Relaxed structures: Pb3Bi2

In Pb3Bi2, every Pb atom was replaced by Mg, Ge, Sn or Hg. Each began in the structure of Pb3Bi2, and the atoms and the lattice relaxed within its symmetry.

Mg3Bi2 (P-3m1), relaxed in PBE:
{"group": "P-3m1", "cell": {"a": 4.713, "c": 7.441}, "sites": [["Bi", "2d", "1/3", "2/3", 0.2201], ["Mg", "1a", 0, 0, 0], ["Mg", "2d", "1/3", "2/3", 0.6277]]}

Sn3Bi2 (P-3m1), relaxed in PBE:
{"group": "P-3m1", "cell": {"a": 5.299, "c": 6.986}, "sites": [["Bi", "2d", "1/3", "2/3", 0.212], ["Sn", "1a", 0, 0, 0], ["Sn", "2d", "1/3", "2/3", 0.6668]]}

Hg3Bi2 (P-3m1), unstable to distortion according to a learned potential, relaxed in PBE:
{"group": "P-3m1", "cell": {"a": 4.659, "c": 8.101}, "sites": [["Bi", "2d", "1/3", "2/3", 0.2003], ["Hg", "1a", 0, 0, 0], ["Hg", "2d", "1/3", "2/3", 0.6037]]}

Sn3Bi2 (P-3m1), held on the lattice of Pb3Bi2, relaxed in PBE:
{"group": "P-3m1", "cell": {"a": 5.361, "c": 7.345}, "sites": [["Bi", "2d", "1/3", "2/3", 0.217], ["Sn", "1a", 0, 0, 0], ["Sn", "2d", "1/3", "2/3", 0.6562]]}
